Relaxed structures: TiTaMoRu

In TiTaMoRu, every Ti atom was replaced by V, Hf or W. Each began in the structure of TiTaMoRu, and the atoms and the lattice relaxed within its symmetry.

TiTaMoRu (P4mm), relaxed in PBEsol (our DFT code):
{"group": "P4mm", "cell": {"a": 3.125, "c": 6.283}, "sites": [["Mo", "1b", 0.5, 0.5, 0.7545], ["Ru", "1b", 0.5, 0.5, 0.2477], ["Ta", "1a", 0, 0, 0.4984], ["Ti", "1a", 0, 0, 0.0001]]}

TiTaMoRu (P4mm), relaxed in MS0 (VASP):
{"group": "P4mm", "cell": {"a": 3.136, "c": 6.321}, "sites": [["Mo", "1b", 0.5, 0.5, 0.7518], ["Ru", "1b", 0.5, 0.5, 0.249], ["Ta", "1a", 0, 0, 0.4991], ["Ti", "1a", 0, 0, 0.0008]]}

VTaMoRu (P4mm), relaxed in MS0 (VASP):
{"group": "P4mm", "cell": {"a": 3.101, "c": 6.211}, "sites": [["Mo", "1b", 0.5, 0.5, 0.7632], ["Ru", "1b", 0.5, 0.5, 0.243], ["Ta", "1a", 0, 0, 0.4985], ["V", "1a", 0, 0, 0.9959]]}

HfTaMoRu (P4mm), relaxed in PBEsol (our DFT code):
{"group": "P4mm", "cell": {"a": 3.194, "c": 6.46}, "sites": [["Hf", "1a", 0, 0, 0.002], ["Mo", "1b", 0.5, 0.5, 0.7411], ["Ru", "1b", 0.5, 0.5, 0.2572], ["Ta", "1a", 0, 0, 0.5003]]}

HfTaMoRu (P4mm), relaxed in MS0 (VASP):
{"group": "P4mm", "cell": {"a": 3.194, "c": 6.481}, "sites": [["Hf", "1a", 0, 0, 0.0019], ["Mo", "1b", 0.5, 0.5, 0.741], ["Ru", "1b", 0.5, 0.5, 0.2567], ["Ta", "1a", 0, 0, 0.5011]]}

WTaMoRu (P4mm), relaxed in PBEsol (our DFT code):
{"group": "P4mm", "cell": {"a": 3.138, "c": 6.285}, "sites": [["Mo", "1b", 0.5, 0.5, 0.7557], ["Ru", "1b", 0.5, 0.5, 0.2527], ["Ta", "1a", 0, 0, 0.5016], ["W", "1a", 0, 0, 0.9906]]}

WTaMoRu (P4mm), relaxed in MS0 (VASP):
{"group": "P4mm", "cell": {"a": 3.14, "c": 6.307}, "sites": [["Mo", "1b", 0.5, 0.5, 0.7558], ["Ru", "1b", 0.5, 0.5, 0.2526], ["Ta", "1a", 0, 0, 0.5026], ["W", "1a", 0, 0, 0.9897]]}

WTaMoRu (P4mm), held on the lattice of TiTaMoRu, relaxed in r2SCAN (our DFT code):
{"group": "P4mm", "cell": {"a": 3.144, "c": 6.333}, "sites": [["Mo", "1b", 0.5, 0.5, 0.7563], ["Ru", "1b", 0.5, 0.5, 0.2529], ["Ta", "1a", 0, 0, 0.5016], ["W", "1a", 0, 0, 0.9898]]}

WTaMoRu (P4mm), held on the lattice of TiTaMoRu, relaxed in PBEsol (our DFT code):
{"group": "P4mm", "cell": {"a": 3.125, "c": 6.283}, "sites": [["Mo", "1b", 0.5, 0.5, 0.7556], ["Ru", "1b", 0.5, 0.5, 0.2526], ["Ta", "1a", 0, 0, 0.5018], ["W", "1a", 0, 0, 0.9907]]}

WTaMoRu (P4mm), held on the lattice of TiTaMoRu, relaxed in MS0 (VASP):
{"group": "P4mm", "cell": {"a": 3.136, "c": 6.322}, "sites": [["Mo", "1b", 0.5, 0.5, 0.7558], ["Ru", "1b", 0.5, 0.5, 0.2526], ["Ta", "1a", 0, 0, 0.5027], ["W", "1a", 0, 0, 0.9897]]}
